Relaxed structures: Zr5NiZn4

Biaxial strain was applied to Zr5NiZn4 in the (001) plane. Positive strain is tensile. The atoms and the rest of the lattice relaxed, so that the only stress is the imposed one.

Zr5NiZn4 (P4/mmm), relaxed in PBEsol (GPAW):
{"group": "P4/mmm", "cell": {"a": 3.252, "c": 16.446}, "sites": [["Ni", "1d", 0.5, 0.5, 0.5], ["Zn", "2h", 0.5, 0.5, 0.1016], ["Zn", "2h", 0.5, 0.5, 0.3048], ["Zr", "1a", 0, 0, 0], ["Zr", "2g", 0, 0, 0.2035], ["Zr", "2g", 0, 0, 0.4068]]}

Zr5NiZn4 (P4/mmm), -0.8% biaxial strain in the (001) plane, relaxed in r2SCAN (VASP):
{"group": "P4/mmm", "cell": {"a": 3.268, "c": 16.714}, "sites": [["Ni", "1d", 0.5, 0.5, 0.5], ["Zn", "2h", 0.5, 0.5, 0.1016], ["Zn", "2h", 0.5, 0.5, 0.305], ["Zr", "1a", 0, 0, 0], ["Zr", "2g", 0, 0, 0.2035], ["Zr", "2g", 0, 0, 0.407]]}

Zr5NiZn4 (P4/mmm), -0.8% biaxial strain in the (001) plane, relaxed in PBEsol (GPAW):
{"group": "P4/mmm", "cell": {"a": 3.226, "c": 16.653}, "sites": [["Ni", "1d", 0.5, 0.5, 0.5], ["Zn", "2h", 0.5, 0.5, 0.1016], ["Zn", "2h", 0.5, 0.5, 0.3049], ["Zr", "1a", 0, 0, 0], ["Zr", "2g", 0, 0, 0.2034], ["Zr", "2g", 0, 0, 0.4069]]}

Zr5NiZn4 (P4/mmm), +0.8% biaxial strain in the (001) plane, relaxed in r2SCAN (VASP):
{"group": "P4/mmm", "cell": {"a": 3.32, "c": 16.34}, "sites": [["Ni", "1d", 0.5, 0.5, 0.5], ["Zn", "2h", 0.5, 0.5, 0.1016], ["Zn", "2h", 0.5, 0.5, 0.3049], ["Zr", "1a", 0, 0, 0], ["Zr", "2g", 0, 0, 0.2037], ["Zr", "2g", 0, 0, 0.4069]]}

Zr5NiZn4 (P4/mmm), +0.8% biaxial strain in the (001) plane, relaxed in PBEsol (GPAW):
{"group": "P4/mmm", "cell": {"a": 3.278, "c": 16.25}, "sites": [["Ni", "1d", 0.5, 0.5, 0.5], ["Zn", "2h", 0.5, 0.5, 0.1016], ["Zn", "2h", 0.5, 0.5, 0.3048], ["Zr", "1a", 0, 0, 0], ["Zr", "2g", 0, 0, 0.2036], ["Zr", "2g", 0, 0, 0.4067]]}

Zr5NiZn4 (P4/mmm), +1.6% biaxial strain in the (001) plane, relaxed in r2SCAN (VASP):
{"group": "P4/mmm", "cell": {"a": 3.347, "c": 16.172}, "sites": [["Ni", "1d", 0.5, 0.5, 0.5], ["Zn", "2h", 0.5, 0.5, 0.1015], ["Zn", "2h", 0.5, 0.5, 0.305], ["Zr", "1a", 0, 0, 0], ["Zr", "2g", 0, 0, 0.2039], ["Zr", "2g", 0, 0, 0.4068]]}

Zr5NiZn4 (P4/mmm), +1.6% biaxial strain in the (001) plane, relaxed in PBEsol (GPAW):
{"group": "P4/mmm", "cell": {"a": 3.304, "c": 16.063}, "sites": [["Ni", "1d", 0.5, 0.5, 0.5], ["Zn", "2h", 0.5, 0.5, 0.1016], ["Zn", "2h", 0.5, 0.5, 0.305], ["Zr", "1a", 0, 0, 0], ["Zr", "2g", 0, 0, 0.2038], ["Zr", "2g", 0, 0, 0.4067]]}

Zr5NiZn4 (P4/mmm), +1.6% biaxial strain in the (001) plane, other dimensions held, relaxed in r2SCAN (VASP):
{"group": "P4/mmm", "cell": {"a": 3.347, "c": 16.517}, "sites": [["Ni", "1d", 0.5, 0.5, 0.5], ["Zn", "2h", 0.5, 0.5, 0.1016], ["Zn", "2h", 0.5, 0.5, 0.3049], ["Zr", "1a", 0, 0, 0], ["Zr", "2g", 0, 0, 0.2038], ["Zr", "2g", 0, 0, 0.4071]]}

Zr5NiZn4 (P4/mmm), +1.6% biaxial strain in the (001) plane, other dimensions held, relaxed in PBEsol (GPAW):
{"group": "P4/mmm", "cell": {"a": 3.304, "c": 16.447}, "sites": [["Ni", "1d", 0.5, 0.5, 0.5], ["Zn", "2h", 0.5, 0.5, 0.1016], ["Zn", "2h", 0.5, 0.5, 0.3049], ["Zr", "1a", 0, 0, 0], ["Zr", "2g", 0, 0, 0.2037], ["Zr", "2g", 0, 0, 0.407]]}
